Relaxed structures: CoNi2Si6

The Co and Ni atoms of CoNi2Si6 were arranged in different patterns on the sites that they share. All patterns used one cell of 18 atoms with 6 of these sites, and the atoms and the lattice relaxed.

CoNi2Si6 (I4/mmm), relaxed in LDA (VASP):
{"group": "I4/mmm", "cell": {"a": 3.76, "c": 15.957}, "sites": [["Co", "2a", 0, 0, 0], ["Ni", "4e", 0, 0, 0.3325], ["Si", "4d", 0, 0.5, 0.25], ["Si", "8g", 0, 0.5, 0.0815]]}

CoNi2Si6 (Cmcm), relaxed in LDA (VASP):
{"group": "Cmcm", "cell": {"a": 5.316, "b": 15.962, "c": 5.312}, "sites": [["Co", "4c", 0, 0.0842, 0.75], ["Ni", "4c", 0, 0.2504, 0.25], ["Ni", "4c", 0, 0.4167, 0.75], ["Si", "8e", 0.2461, 0, 0], ["Si", "16h", 0.2486, 0.1658, 0.5008]]}

CoNi2Si6 (Cmmm), relaxed in LDA (VASP):
{"group": "Cmmm", "cell": {"a": 5.319, "b": 15.968, "c": 5.309}, "sites": [["Co", "4i", 0, 0.3336, 0], ["Ni", "2a", 0, 0, 0], ["Ni", "2c", 0, 0.5, 0.5], ["Ni", "4j", 0, 0.166, 0.5], ["Si", "8m", 0.25, 0.25, 0.2466], ["Si", "16r", 0.2482, 0.4158, 0.2478]]}
